Relaxed structures: Co3O4

One point defect at a time was put into Co3O4: Co vacancy (4-fold site); Co vacancy (6-fold site); N interstitial. The perfect cell has 28 atoms. Its lattice was held, and the atoms relaxed.

Co3O4 (Fd-3m), spin-polarized, relaxed in PBE (VASP):
{"group": "Fd-3m", "origin": 2, "cell": {"a": 8.094}, "sites": [["Co", "8a", 0.125, 0.125, 0.125], ["Co", "16d", 0, 0, 0.5], ["O", "32e", 0.0127, 0.0127, 0.7373]]}

A neutral Co vacancy (4-fold site) in Co3O4 (Fd-3m), 28-atom cell, spin-polarized, relaxed in PBE (VASP):
{"group": "P-4m2", "cell": {"a": 5.723, "c": 8.094}, "sites": [["Co", "1b", 0.5, 0.5, 0], ["Co", "2g", 0, 0.5, 0.7458], ["Co", "4j", 0, 0.2503, 0.1266], ["Co", "4k", 0.2457, 0.5, 0.3738], ["O", "4j", 0, 0.2247, 0.8852], ["O", "4j", 0, 0.2856, 0.3556], ["O", "4k", 0.226, 0.5, 0.1348], ["O", "4k", 0.2735, 0.5, 0.6109]]}

A neutral Co vacancy (6-fold site) in Co3O4 (Fd-3m), 28-atom cell, spin-polarized, relaxed in PBE (VASP):
27
Lattice="0 -4.047 -4.047 0 -4.047 4.047 -8.094 0 0" pbc="T T T"
O -0.91 -3.143 -3.137
O -5.199 -3.085 -2.898
O -1.111 -5.16 -1.125
O -4.916 -4.926 -1.064
O -6.983 -2.952 -1.095
Co -3.065 -5.059 -0.999
Co -5.06 -3.04 -1.007
O -5.199 -1.149 -0.962
O -3.135 -3.123 -0.924
O -0.91 -0.91 -0.904
Co -8.087 -4.082 0.035
Co -4.134 -0.002 0.002
O -2.933 -4.902 0.855
O -4.916 -2.983 0.879
O -7.18 -0.921 0.921
Co -7.055 -7.068 1.014
Co -3.065 -3.048 1.012
Co -1.012 -1.009 1.009
O -1.111 -2.922 1.113
O -2.935 -1.097 1.097
O -7.164 -5.212 1.165
Co -2.055 -6.04 1.993
Co -5.983 -2.024 2.024
O -2.951 -2.94 2.94
Co -7.055 -5.061 3.021
Co -1.013 -3.035 3.035
O -7.167 -3.131 3.131

A neutral N interstitial in Co3O4 (Fd-3m), 28-atom cell, spin-polarized, relaxed in PBE (VASP):
29
Lattice="0 -4.047 -4.047 0 -4.047 4.047 -8.094 0 0" pbc="T T T"
Co -7.023 -3.092 -2.958
N -0.687 -3.351 -2.649
Co -6.057 -6.134 -1.959
O -1.107 -5.221 -1.171
Co -3.033 -5.06 -1.058
O -6.891 -2.955 -1.064
Co -5.028 -3.035 -1.018
Co -7.06 -1.028 -0.982
O -4.949 -4.957 -0.922
O -3.14 -3.151 -0.942
O -0.882 -0.867 -0.85
O -7.221 -7.196 -0.849
Co -8.057 -4.128 -0.055
O -1.479 -6.691 0.618
O -3.19 -4.902 0.879
O -4.969 -3.129 0.9
Co -3.046 -3.03 0.946
O -7.105 -0.98 0.94
Co -5.06 -5.056 1.002
O -1.109 -3.056 0.995
Co -0.942 -1.064 1.045
O -5.055 -6.969 1.096
O -6.977 -5.207 1.136
O -2.885 -1.114 1.067
Co -2.153 -5.871 2.202
O -2.976 -2.933 2.81
O -5.138 -5.157 2.927
Co -1.053 -3.033 2.908
Co -4 -4.041 4.011
